Crystal record: LaNi3In6 (Pmmn)

The starting structure is Materials Project mp-607848.

VASP relaxed the atoms and the lattice in PBE, with PBE PAW potentials (Ni_pv, In_d, La), a 520 eV cutoff, Gaussian smearing of 0.1 eV and 6×4×2 k-points along the computed cell's own vectors. The spins are collinear and spin–orbit coupling is left out, so no moment has an orbital part. An atom's moment is the part within a sphere round it, so the atoms' moments needn't add up to the cell's.

Computing times, on virtual CPUs of a shared Intel Xeon server
Method | k-points | Work | Runs | Total CPU time
PBE (VASP) | 6×4×2 | 1 cell of 20 atoms, relaxed | 4 | 12 h
A total includes any relaxation, mostly from another method's geometry, and further runs for band edges, spin states, other properties or references, whose cells and meshes can differ.

The PBE formation energy is against the pure elements, each relaxed by the same method, and has no fitted corrections. In a test on known compounds, such values lay typically 0.05 eV per atom from measured enthalpies, and over 0.18 in one case of ten. It doesn't show whether the crystal is stable against other compounds.

Net spin moment of the 20-atom cell: PBE gives 0.00 μB
Formation energy: PBE gives −0.307 eV/atom
Volume: PBE gives 20.59 Å³ per atom

In PBE the state given has no atom with a moment of 0.1 μB or more, and no gap or one of under 0.1 eV. Its spins started with sizes of 1.5 μB on Ni. The crystal was first relaxed from a start with parallel spins, and two other patterns of signs were then tried at that geometry. Both ended with much the same moments as the first. An order that wasn't tried may lie lower. The relaxation kept the symmetry of the atoms and their starting spins. Any distortions of under 0.02 Å were then averaged out.

The crystal is orthorhombic (Pmmn). Its 20-atom cell in extended XYZ format, in Å:
20
Lattice="4.4116 0 0 0 7.6536 0 0 0 12.1981" pbc="T T T"
Ni 2.206 0 6.512
Ni 0 3.827 5.686
Ni 0 2.491 0.797
Ni 0 5.163 0.797
Ni 2.206 1.336 11.401
Ni 2.206 6.317 11.401
In 0 5.395 10.231
In 0 6.134 7.117
In 0 3.827 3.057
In 2.206 1.568 1.967
In 0 0 0.12
In 0 2.258 10.231
In 2.206 3.827 12.078
In 2.206 6.085 1.967
In 2.206 2.307 5.081
In 0 1.52 7.117
In 2.206 5.347 5.081
In 2.206 0 9.141
La 2.206 3.827 8.257
La 0 0 3.941

Spin moments in μB, in the same order of atoms:
PBE: 0.00 0.00 0.00 0.00 0.00 0.00 0.00 0.00 0.00 0.00 0.00 0.00 0.00 0.00 0.00 0.00 0.00 0.00 0.00 0.00